Computed properties of TiMnPdCd (Pmmm)

TiMnPdCd was built from TiMn2Al (P4/mmm) by replacing Al by Cd, then replacing 50% of the Mn by Pd in an ordered pattern.

How was it computed?
Quantum ESPRESSO relaxed the cell in PBEsol, with GBRV 1.5 ultrasoft PBEsol pseudopotentials, cutoffs of 45 Ry for the orbitals and 360 Ry for the density, and Gaussian smearing of 0.1 eV. A copy was also relaxed with the machine-learned potential PET-OMat-S.

Computing times, on virtual CPUs of a shared AMD EPYC server
Method | k-points | One run
PBEsol (Quantum ESPRESSO) | 11×10×9 | 3.3 min on 8 CPUs
r2SCAN+SOC (VASP) | 11×10×9 | not given
r2SCAN (GPAW) | 11×10×9 | not given
MS0 (VASP) | 11×10×9 | not given
PET-OMat-S | n/a | under 1 s on 1 CPU
PBEsol+DMFT (w2dynamics) | 12×10×10 | not given
One run is the wall time to compute the 4-atom cell from scratch, at fixed geometry with those k-points, plus any analysis of its bands, orbitals and charges, which differs between methods. DMFT's k-points and times are for primitive cells, which can have fewer atoms, and one run covers its bands and all the iterations of its loop.

The formation energy's elemental references include antiferromagnetic fcc Mn. The spins were started parallel, and another order may lie lower. The k-mesh alone can make changes of about 3% in the density of states, so its trend here is hardly resolved.

Where are the atoms?
The crystal is orthorhombic (Pmmm). Its primitive cell in POSCAR format:
TiMnPdCd
1.0
0 -3.5495 0
0 0 4.0252
-4.2388 0 0
Cd Ti Pd Mn
1 1 1 1
Direct
0 0.5 0.5
0 0 0
0.5 0 0.5
0.5 0.5 0

What does the calculation predict?
Property | Method and value
Formation energy (eV/atom) | PET-OMat-S gives −0.135
Volume per atom (Å³) | PET-OMat-S gives 15.82
Bulk modulus (GPa) | PET-OMat-S gives 88

Dynamical mean-field theory (PBEsol+DMFT in w2dynamics; U = 6 eV and J = 0.76 eV on Mn d; U = 5.1 eV and J = 0.7 eV on Pd d; U = 3.7 eV and J = 0.57 eV on Ti d) describes the paramagnet at 600 K. Such results depend on U and J. The paramagnet is a metal whose quasiparticles are damped, so its mass enhancement is rough. It has a mass enhancement of 3.2 and unscreened d moments of up to 2.0 μB.

What is known of its stability?
At 0 K, PET-OMat-S finds a vibration that is very soft or unstable.